Relaxed structures: Fe2RhPd

One point defect at a time was put into Fe2RhPd: Rh-on-Fe antisite; Pd-on-Fe antisite; Pd vacancy. The perfect cell has 32 atoms. Its lattice was held, and the atoms relaxed.

Fe2RhPd (P4/mmm), spin-polarized, relaxed in r2SCAN:
{"group": "P4/mmm", "cell": {"a": 2.799, "c": 6.889}, "sites": [["Fe", "2g", 0, 0, 0.2407], ["Pd", "1d", 0.5, 0.5, 0.5], ["Rh", "1c", 0.5, 0.5, 0]]}

A neutral Rh-on-Fe antisite in Fe2RhPd (P4/mmm), 32-atom cell, spin-polarized, relaxed in r2SCAN:
{"group": "I4mm", "cell": {"a": 7.917, "c": 13.779}, "sites": [["Fe", "2a", 0, 0, 0.1195], ["Fe", "2a", 0, 0, 0.3771], ["Fe", "2a", 0, 0, 0.8817], ["Fe", "4b", 0, 0.5, 0.12], ["Fe", "4b", 0, 0.5, 0.3794], ["Fe", "8c", 0.2425, 0.2425, 0.6204], ["Fe", "8c", 0.2499, 0.2499, 0.3796], ["Pd", "8d", 0, 0.2496, 0.2479], ["Pd", "8d", 0, 0.2521, 0.7548], ["Rh", "2a", 0, 0, 0.624], ["Rh", "8d", 0, 0.2505, 0.496], ["Rh", "8d", 0, 0.2506, 0.0009]]}

A neutral Rh-on-Fe antisite in Fe2RhPd (P4/mmm), 32-atom cell, spin-polarized, relaxed in PBEsol:
{"group": "I4mm", "cell": {"a": 7.627, "c": 14.177}, "sites": [["Fe", "2a", 0, 0, 0.1202], ["Fe", "2a", 0, 0, 0.378], ["Fe", "2a", 0, 0, 0.8805], ["Fe", "4b", 0, 0.5, 0.1203], ["Fe", "4b", 0, 0.5, 0.3792], ["Fe", "8c", 0.247, 0.247, 0.6207], ["Fe", "8c", 0.2492, 0.2492, 0.3793], ["Pd", "8d", 0, 0.2497, 0.249], ["Pd", "8d", 0, 0.2519, 0.7534], ["Rh", "2a", 0, 0, 0.6234], ["Rh", "8d", 0, 0.2503, 0], ["Rh", "8d", 0, 0.2508, 0.4973]]}

A neutral Pd-on-Fe antisite in Fe2RhPd (P4/mmm), 32-atom cell, spin-polarized, relaxed in r2SCAN:
{"group": "I4mm", "cell": {"a": 7.917, "c": 13.779}, "sites": [["Fe", "2a", 0, 0, 0.1198], ["Fe", "2a", 0, 0, 0.3781], ["Fe", "2a", 0, 0, 0.8804], ["Fe", "4b", 0, 0.5, 0.1198], ["Fe", "4b", 0, 0.5, 0.3797], ["Fe", "8c", 0.2454, 0.2454, 0.6202], ["Fe", "8c", 0.25, 0.25, 0.3797], ["Pd", "2a", 0, 0, 0.6253], ["Pd", "8d", 0, 0.2493, 0.2484], ["Pd", "8d", 0, 0.2533, 0.7545], ["Rh", "8d", 0, 0.2497, 0.0007], ["Rh", "8d", 0, 0.2514, 0.4959]]}

A neutral Pd-on-Fe antisite in Fe2RhPd (P4/mmm), 32-atom cell, spin-polarized, relaxed in PBEsol:
32
Lattice="-5.393 -5.393 0 5.393 -5.393 0 5.393 0 7.0883" pbc="T T T"
Rh -4.048 -4.048 0.001
Rh 4.047 -4.047 0
Rh -1.345 -1.345 0.001
Rh 1.346 -1.346 0
Fe -0.001 -8.083 1.709
Fe 2.697 -8.09 1.702
Fe -2.69 -5.394 1.709
Fe 2.69 -5.392 1.709
Fe 5.393 -5.393 1.705
Fe 0.001 -2.703 1.709
Fe 2.696 -2.697 1.702
Pd 0 -5.393 1.767
Pd 4.048 -6.738 3.534
Pd 4.048 -4.048 3.535
Pd 6.738 -4.048 3.534
Pd 1.345 -1.345 3.535
Pd 4.029 -9.422 3.59
Pd 1.364 -6.757 3.59
Pd 1.364 -4.029 3.59
Pd 4.029 -1.364 3.59
Fe 2.696 -8.09 5.382
Fe 5.393 -8.09 5.379
Fe 0 -5.393 5.379
Fe 2.696 -5.393 5.379
Fe 5.393 -5.393 5.37
Fe 8.09 -5.393 5.379
Fe 2.697 -2.697 5.382
Fe 5.393 -2.696 5.379
Rh 4.037 -6.749 7.042
Rh 6.749 -6.749 7.042
Rh 4.037 -4.037 7.042
Rh 6.749 -4.037 7.042

A neutral Pd vacancy in Fe2RhPd (P4/mmm), 32-atom cell, spin-polarized, relaxed in r2SCAN:
{"group": "I-4m2", "cell": {"a": 7.917, "c": 13.779}, "sites": [["Fe", "8i", 0, 0.2477, 0.3716], ["Fe", "8i", 0, 0.2478, 0.6284], ["Fe", "8i", 0, 0.2505, 0.1292], ["Fe", "8i", 0, 0.2505, 0.8708], ["Pd", "2a", 0, 0, 0], ["Pd", "4f", 0, 0.5, 0.0001], ["Pd", "8g", 0.2466, 0.2466, 0.5], ["Rh", "2c", 0, 0.5, 0.25], ["Rh", "2d", 0, 0.5, 0.75], ["Rh", "4e", 0, 0, 0.2511], ["Rh", "8h", 0.25, 0.25, 0.75]]}

A neutral Pd vacancy in Fe2RhPd (P4/mmm), 32-atom cell, spin-polarized, relaxed in PBEsol:
{"group": "I-4m2", "cell": {"a": 7.627, "c": 14.177}, "sites": [["Fe", "8i", 0, 0.2496, 0.6211], ["Fe", "8i", 0, 0.2496, 0.8789], ["Fe", "8i", 0, 0.252, 0.3786], ["Fe", "8i", 0, 0.2521, 0.1214], ["Pd", "2d", 0, 0.5, 0.75], ["Pd", "4e", 0, 0, 0.25], ["Pd", "8h", 0.2437, 0.2563, 0.25], ["Rh", "2a", 0, 0, 0], ["Rh", "2b", 0, 0, 0.5], ["Rh", "4f", 0, 0.5, 0.0006], ["Rh", "8g", 0.25, 0.25, 0.5]]}
